Sr7CaN4 (R3m)

This crystal was derived from Sr2P (R-3m) by replacing 12.5% of the Sr by Ca in an ordered pattern, then replacing P by N.

r2SCAN: meta-GGA DFT, gave the structure
HSE06: hybrid DFT, relaxed for itself
PBEsol: plane-wave DFT, relaxed for itself
PET-MAD-S 1.6: machine-learned potential, relaxed for itself

Computing times, on virtual CPUs of a shared AMD EPYC server
Method | k-points | One run
r2SCAN | 4×4×4 | 54 s on 1 CPU
PBEsol | 4×4×4 | 33 s on 1 CPU
r2SCAN+SOC | 4×4×4 | 93 s on 4 CPUs
HISS | 4×4×4 | 72 s on 4 CPUs
HSE06 | 4×4×4 | 66 s on 4 CPUs
PET-MAD-S 1.6 | n/a | under 1 s on 1 CPU
One run is the wall time to compute the 12-atom cell from scratch, at fixed geometry with those k-points, plus any analysis of its bands, orbitals and charges, which differs between methods.

HSE06 tends to make a metal's bands too wide and its moments too large, so a GGA is often nearer to measurement.

Property | r2SCAN | HSE06 | PBEsol | PET-MAD-S 1.6
Formation energy (eV/atom) | −0.710 | −0.537 | −0.653 | −0.717
Volume per atom (Å³) | 29.04 | 29.06 | 27.88 | 28.58
Bulk modulus (GPa) | n/a | n/a | 28 | 28
Shear modulus (GPa) | n/a | n/a | 12 | 11
Highest phonon at Γ (cm⁻¹) | 423 | 424 | 411 | 406

It has no band gap in r2SCAN. It has none in HISS or HSE06 either.

At 0 K, r2SCAN finds no imaginary vibration at the zone centre.

The crystal is trigonal (R3m). Its primitive cell in POSCAR format:
Sr7CaN4
1.0
0 -4.3917 -6.9542
-3.8033 2.1959 -6.9542
3.8033 2.1959 -6.9542
N Ca Sr
4 1 7
Direct
0.0003 0.0003 0.0003
0.9956 0.5037 0.5037
0.5037 0.9956 0.5037
0.5037 0.5037 0.9956
0.7229 0.7229 0.7229
0.7356 0.2325 0.2325
0.2325 0.7356 0.2325
0.2325 0.2325 0.7356
0.266 0.7685 0.7685
0.2701 0.2701 0.2701
0.7685 0.7685 0.266
0.7685 0.266 0.7685